Relaxed structures: NbC

A uniaxial stress strained NbC along [110]. Positive strain is tensile. The atoms and the rest of the lattice relaxed, so that the only stress is the imposed one.

NbC (Fm-3m), -1.2% uniaxial strain along [110], relaxed in PBEsol (our DFT code):
{"group": "Immm", "cell": {"a": 3.109, "b": 3.161, "c": 4.456}, "sites": [["C", "2c", 0, 0, 0.5], ["Nb", "2a", 0, 0, 0]]}

NbC (Fm-3m), -1.2% uniaxial strain along [110], relaxed in r2SCAN (our DFT code):
{"group": "Immm", "cell": {"a": 3.131, "b": 3.183, "c": 4.488}, "sites": [["C", "2c", 0, 0, 0.5], ["Nb", "2a", 0, 0, 0]]}

NbC (Fm-3m), +1.2% uniaxial strain along [110], relaxed in PBEsol (our DFT code):
{"group": "Immm", "cell": {"a": 3.133, "b": 3.184, "c": 4.445}, "sites": [["C", "2c", 0, 0, 0.5], ["Nb", "2a", 0, 0, 0]]}

NbC (Fm-3m), +1.2% uniaxial strain along [110], relaxed in r2SCAN (our DFT code):
{"group": "Immm", "cell": {"a": 3.156, "b": 3.207, "c": 4.475}, "sites": [["C", "2c", 0, 0, 0.5], ["Nb", "2a", 0, 0, 0]]}

NbC (Fm-3m), +2.4% uniaxial strain along [110], relaxed in PBEsol (our DFT code):
{"group": "Immm", "cell": {"a": 3.119, "b": 3.222, "c": 4.439}, "sites": [["C", "2c", 0, 0, 0.5], ["Nb", "2a", 0, 0, 0]]}

NbC (Fm-3m), +2.4% uniaxial strain along [110], relaxed in r2SCAN (our DFT code):
{"group": "Immm", "cell": {"a": 3.144, "b": 3.245, "c": 4.469}, "sites": [["C", "2c", 0, 0, 0.5], ["Nb", "2a", 0, 0, 0]]}

NbC (Fm-3m), +2.4% uniaxial strain along [110], relaxed in RPBE (SIESTA):
{"group": "Immm", "cell": {"a": 3.161, "b": 3.262, "c": 4.492}, "sites": [["C", "2c", 0, 0, 0.5], ["Nb", "2a", 0, 0, 0]]}

NbC (Fm-3m), +2.4% uniaxial strain along [110], other dimensions held, relaxed in PBEsol (our DFT code):
{"group": "Immm", "cell": {"a": 3.147, "b": 3.222, "c": 4.45}, "sites": [["C", "2c", 0, 0, 0.5], ["Nb", "2a", 0, 0, 0]]}

NbC (Fm-3m), +2.4% uniaxial strain along [110], other dimensions held, relaxed in r2SCAN (our DFT code):
{"group": "Immm", "cell": {"a": 3.169, "b": 3.245, "c": 4.482}, "sites": [["C", "2c", 0, 0, 0.5], ["Nb", "2a", 0, 0, 0]]}
